Magnetic moments of Ba6MnCo3O12 (C2)

The starting structure is that of Ca6FeCo3O12 (C2), with Fe replaced by Mn, and Ca replaced by Ba.

VASP relaxed the atoms and the lattice in PBE+U, with PBE PAW potentials (O, Mn_pv, Co, Ba_sv_GW), a 520 eV cutoff, Gaussian smearing of 0.05 eV, U = 3.9 eV on Mn d, U = 3.32 eV on Co d and 3×3×4 k-points along the computed cell's own vectors. r2SCAN was run once at that geometry, with no U, from the same starting spins. The spins are collinear and spin–orbit coupling is left out, so no moment has an orbital part. An atom's moment is the part within a sphere round it, so the atoms' moments needn't add up to the cell's. In a test, such moments on V to Ni lay typically 0.2 to 0.4 μB from measured ordered moments. In a test, a search of spin orders like the one below ended with antiparallel spins for three in four known antiferromagnets, and with parallel ones for seven in eight ferromagnets.

Computing times, on virtual CPUs of a shared server
Method | k-points | Work | Runs | Total CPU time
PBE+U (VASP) | 3×3×4 | 1 cell of 22 atoms, relaxed | 30 | 22 h
r2SCAN (VASP) | 3×3×4 | 1 cell of 22 atoms, fixed geometry | 1 | 94 min
A total includes any relaxation, mostly from another method's geometry, and further runs for band edges, spin states, other properties or references, whose cells and meshes can differ.

The relaxed crystal lies within 0.1 Å of the higher symmetry R32. In a test of crystals so near a higher symmetry, about one in twenty had stopped over 1 meV per atom short of its minimum. The PBE+U formation energy is against the pure elements, each relaxed by the same method but with no U on Mn or Co. It includes the fitted corrections of Wang et al. (2021) that the Materials Project uses: −0.687 eV for each O, −1.668 eV for each Mn and −1.638 eV for each Co. In a test on known compounds, such values lay typically 0.05 eV per atom from measured enthalpies, and over 0.18 in one case of ten. It doesn't show whether the crystal is stable against other compounds.

The crystal is monoclinic, C2 (No. 5), with a = 9.361 Å, b = 10.097 Å, c = 6.902 Å, β = 96.3°. These and the sites are of the conventional cell, and the computed one has 22 atoms.

Element | Site | Position | Spin moment in PBE+U (μB) | Spin moment in r2SCAN (μB)
O | 4c | 0.1316, 0.1000, 0.1618 | 0.04 | 0.06
O | 4c | 0.0729, 0.3412, 0.2866 | 0.03 | 0.05
O | 4c | 0.2779, 0.8116, 0.0170 | 0.04 | 0.05
O | 4c | 0.2953, 0.1919, 0.5281 | −0.07 | −0.02
O | 4c | 0.4402, 0.1624, 0.2364 | −0.07 | −0.02
O | 4c | 0.3827, 0.3957, 0.3528 | −0.07 | −0.02
Mn | 2b | 0, 0.7497, 1/2 | 3.52 | 3.23
Co | 4c | 0.2529, 0.2505, 0.2535 | −0.06 | −0.09
Co | 2a | 0, 0.2463, 0 | 2.68 | 2.63
Ba | 2a | 0, 0.8889, 0 | 0.00 | 0.00
Ba | 4c | 0.1801, 0.4301, 0.6405 | 0.00 | 0.00
Ba | 4c | 0.1841, 0.5637, 0.1302 | 0.00 | 0.00
Ba | 2b | 0, 0.1207, 1/2 | 0.00 | 0.00

Net spin moment of the 22-atom cell: PBE+U gives 6.00 μB, r2SCAN gives 6.01 μB
Formation energy: PBE+U gives −2.332 eV/atom
Volume: PBE+U gives 14.74 Å³ per atom

In PBE+U the state given has parallel spins, and a gap at the computed k-points. Its spins started with sizes of 5 μB on Mn and 0.6 μB on Co. The crystal was first relaxed from a start with parallel spins, and one other pattern of signs was then tried at that geometry. The first state is the one given. The other had antiparallel spins that cancel, and lay 5 meV per atom of Co or Mn above it. So small a difference leaves the true order open. The relaxation kept the symmetry of the atoms and their starting spins. Any distortions of under 0.02 Å were then averaged out.